Relaxed structures: Rh2Pd2SbAs

A uniaxial stress strained Rh2Pd2SbAs along [110]. Positive strain is tensile. The atoms and the rest of the lattice relaxed, so that the only stress is the imposed one.

Rh2Pd2SbAs (P4mm), unstable to distortion according to a learned potential, relaxed in PBEsol:
{"group": "P4mm", "cell": {"a": 3.912, "c": 6.351}, "sites": [["As", "1b", 0.5, 0.5, 0.2286], ["Pd", "1a", 0, 0, 0.3323], ["Pd", "1b", 0.5, 0.5, 0.6125], ["Rh", "2c", 0, 0.5, 0.0002], ["Sb", "1a", 0, 0, 0.7298]]}

Rh2Pd2SbAs (P4mm), -2% uniaxial strain along [110], relaxed in r2SCAN:
{"group": "Cmm2", "cell": {"a": 5.469, "b": 5.609, "c": 6.433}, "sites": [["As", "2b", 0, 0.5, 0.7745], ["Pd", "2a", 0, 0, 0.6629], ["Pd", "2b", 0, 0.5, 0.3928], ["Rh", "4c", 0.25, 0.25, 0.9995], ["Sb", "2a", 0, 0, 0.2672]]}

Rh2Pd2SbAs (P4mm), -2% uniaxial strain along [110], relaxed in PBEsol:
{"group": "Cmm2", "cell": {"a": 5.421, "b": 5.556, "c": 6.397}, "sites": [["As", "2b", 0, 0.5, 0.7709], ["Pd", "2a", 0, 0, 0.666], ["Pd", "2b", 0, 0.5, 0.3897], ["Rh", "4c", 0.25, 0.25, 0.9997], ["Sb", "2a", 0, 0, 0.2704]]}

Rh2Pd2SbAs (P4mm), -1% uniaxial strain along [110], relaxed in r2SCAN:
{"group": "Cmm2", "cell": {"a": 5.525, "b": 5.595, "c": 6.411}, "sites": [["As", "2b", 0, 0.5, 0.7748], ["Pd", "2a", 0, 0, 0.6636], ["Pd", "2b", 0, 0.5, 0.3918], ["Rh", "4c", 0.25, 0.25, 0.9995], ["Sb", "2a", 0, 0, 0.2671]]}

Rh2Pd2SbAs (P4mm), -1% uniaxial strain along [110], relaxed in PBEsol:
{"group": "Cmm2", "cell": {"a": 5.477, "b": 5.544, "c": 6.374}, "sites": [["As", "2b", 0, 0.5, 0.7712], ["Pd", "2a", 0, 0, 0.6669], ["Pd", "2b", 0, 0.5, 0.3886], ["Rh", "4c", 0.25, 0.25, 0.9998], ["Sb", "2a", 0, 0, 0.2703]]}

Rh2Pd2SbAs (P4mm), +1% uniaxial strain along [110], relaxed in r2SCAN:
{"group": "Cmm2", "cell": {"a": 5.568, "b": 5.637, "c": 6.369}, "sites": [["As", "2b", 0, 0.5, 0.2245], ["Pd", "2a", 0, 0, 0.335], ["Pd", "2b", 0, 0.5, 0.6098], ["Rh", "4c", 0.25, 0.25, 0.0004], ["Sb", "2a", 0, 0, 0.7334]]}

Rh2Pd2SbAs (P4mm), +1% uniaxial strain along [110], relaxed in PBEsol:
{"group": "Cmm2", "cell": {"a": 5.52, "b": 5.587, "c": 6.329}, "sites": [["As", "2b", 0, 0.5, 0.2283], ["Pd", "2a", 0, 0, 0.3315], ["Pd", "2b", 0, 0.5, 0.6135], ["Rh", "4c", 0.25, 0.25, 0.0002], ["Sb", "2a", 0, 0, 0.73]]}

Rh2Pd2SbAs (P4mm), +2% uniaxial strain along [110], relaxed in r2SCAN:
{"group": "Cmm2", "cell": {"a": 5.556, "b": 5.692, "c": 6.348}, "sites": [["As", "2b", 0, 0.5, 0.2241], ["Pd", "2a", 0, 0, 0.3344], ["Pd", "2b", 0, 0.5, 0.6105], ["Rh", "4c", 0.25, 0.25, 0.0004], ["Sb", "2a", 0, 0, 0.7337]]}

Rh2Pd2SbAs (P4mm), +2% uniaxial strain along [110], relaxed in PBEsol:
{"group": "Cmm2", "cell": {"a": 5.509, "b": 5.643, "c": 6.308}, "sites": [["As", "2b", 0, 0.5, 0.228], ["Pd", "2a", 0, 0, 0.3307], ["Pd", "2b", 0, 0.5, 0.6145], ["Rh", "4c", 0.25, 0.25, 0.0001], ["Sb", "2a", 0, 0, 0.7302]]}

Rh2Pd2SbAs (P4mm), +2% uniaxial strain along [110], other dimensions held, relaxed in r2SCAN:
{"group": "Cmm2", "cell": {"a": 5.581, "b": 5.692, "c": 6.39}, "sites": [["As", "2b", 0, 0.5, 0.2231], ["Pd", "2a", 0, 0, 0.3356], ["Pd", "2b", 0, 0.5, 0.6087], ["Rh", "4c", 0.25, 0.25, 0.0008], ["Sb", "2a", 0, 0, 0.7346]]}

Rh2Pd2SbAs (P4mm), +2% uniaxial strain along [110], other dimensions held, relaxed in PBEsol:
{"group": "Cmm2", "cell": {"a": 5.532, "b": 5.643, "c": 6.351}, "sites": [["As", "2b", 0, 0.5, 0.2271], ["Pd", "2a", 0, 0, 0.3318], ["Pd", "2b", 0, 0.5, 0.6127], ["Rh", "4c", 0.25, 0.25, 0.0005], ["Sb", "2a", 0, 0, 0.7311]]}
